Relaxed structures: YScTa2O8

Shear strain was applied to YScTa2O8 between [100] and [010]. The strain is the decrease of the right angle between them, in hundredths of a radian. Indices refer to the conventional cell of the ordered crystal (C2). Only the atoms relaxed in the strained cells.

YScTa2O8 (C2), relaxed in LDA (VASP):
{"group": "C2", "cell": {"a": 6.785, "b": 10.584, "c": 4.957, "beta": 131.02}, "sites": [["O", "4c", 0.1569, 0.2175, 0.4035], ["O", "4c", 0.1751, 0.7881, 0.9233], ["O", "4c", 0.2455, 0.0281, 0.9723], ["O", "4c", 0.2461, 0.9681, 0.482], ["Sc", "2a", 0, 0.3651, 0], ["Ta", "2a", 0, 0.8974, 0], ["Ta", "2b", 0, 0.1023, 0.5], ["Y", "2b", 0, 0.6317, 0.5]]}

YScTa2O8 (C2), +2.25% shear strain between [100] and [010], relaxed in LDA (VASP):
12
Lattice="3.333 -5.2538 0.0018 3.4519 5.3302 0.0019 -3.2555 -0.0367 3.7384" pbc="T T T"
Sc 3.35 -1.392 0.002
O 5.041 0.373 0.104
O 1.988 3.081 0.289
O 3.101 -2.954 1.523
O 0.111 -0.342 1.798
Ta 1.729 -4.189 1.872
O 3.44 -0.296 1.934
Y 1.788 1.414 1.863
O 0.343 -2.986 2.241
O 1.608 3.059 3.456
O -1.49 0.264 3.634
Ta 0.168 4.207 3.737

YScTa2O8 (C2), +4.5% shear strain between [100] and [010], relaxed in LDA (VASP):
12
Lattice="3.2736 -5.2156 0.0018 3.5114 5.3684 0.0019 -3.2555 -0.0734 3.7384" pbc="T T T"
Sc 3.306 -1.361 0.003
O 5.056 0.454 0.102
O 2.02 3.111 0.288
O 3.059 -2.918 1.537
O 0.12 -0.349 1.794
Ta 1.694 -4.167 1.873
O 3.451 -0.257 1.928
Y 1.813 1.436 1.855
O 0.299 -2.982 2.247
O 1.644 3.068 3.46
O -1.485 0.234 3.632
Ta 0.198 4.207 3.734

YScTa2O8 (C2), +6.75% shear strain between [100] and [010], relaxed in LDA (VASP):
12
Lattice="3.2141 -5.1774 0.0018 3.5708 5.4067 0.002 -3.2555 -0.1101 3.7384" pbc="T T T"
Sc 3.267 -1.331 0.003
O 5.066 0.534 0.101
O 2.052 3.141 0.286
O 3.021 -2.881 1.552
O 0.128 -0.357 1.789
Y 1.839 1.458 1.847
Ta 1.66 -4.143 1.874
O 3.459 -0.22 1.924
O 0.255 -2.976 2.251
O 1.682 3.077 3.465
O -1.481 0.209 3.63
Ta 0.229 4.205 3.73
